Cs4Sn3PbI12 (I4/m)

This crystal was derived from CsSnI3 (P4/mbm) by replacing 25% of the Sn by Pb in an ordered pattern.

Method
The geometry is from PBE (Quantum ESPRESSO, 60 Ry cutoff) under symmetry constraints. Single-point runs followed with the hybrid HSE06+D3(BJ) (VASP). Values from the machine-learned potential PET-MAD-S 1.6 follow a separate relaxation.

Computing times, on virtual CPUs of a shared server
Method | k-points | One run
PBE (Quantum ESPRESSO) | 2×2×2 | 6.9 min on 8 CPUs
HSE06+D3(BJ) (VASP) | 1×1×1 | not given
PET-MAD-S 1.6 | n/a | under 1 s on 1 CPU
One run is the wall time to compute the 20-atom cell from scratch, at fixed geometry with those k-points, plus any analysis of its bands, orbitals and charges, which differs between methods.

Spin-orbit coupling is left out of the properties listed below, though the crystal holds I and Pb. The formation energy's elemental references include the I2 molecule.

Structure
{"space_group": "I4/m (No. 87)", "abc_angstrom": [12.402, 12.402, 12.846], "angles": [90, 90, 90], "sites": [["Pb", "2a", 0, 0, 0], ["Sn", "2b", 0, 0, 0.5], ["Sn", "4c", 0, 0.5, 0], ["I", "8h", 0.2524, 0.0619, 0], ["I", "8h", 0.2499, 0.4414, 0], ["I", "4e", 0, 0, 0.2524], ["I", "4d", 0, 0.5, 0.25], ["Cs", "8f", 0.25, 0.25, 0.25]]}

Cs has 8 I at 3.97 to 4.39 Å; Sn has 6 I at 3.17 to 3.21 Å; Pb has 6 I at 3.22 to 3.24 Å.

Properties
Property | Method and value
Band gap (eV) | PBE gives 0.86, HSE06+D3(BJ) gives 1.37
Formation energy (eV/atom) | PBE gives −1.094, PET-MAD-S 1.6 gives −1.243
Volume per atom (Å³) | PBE gives 49.40, PET-MAD-S 1.6 gives 47.90
Bulk modulus (GPa) | PET-MAD-S 1.6 gives 16

In PBE the gap is direct in this ordered cell; the valence edge is mainly I p and Sn s; the conduction edge is mainly Sn p.

Stability
At 0 K, PET-MAD-S 1.6 finds a vibration that is very soft or unstable.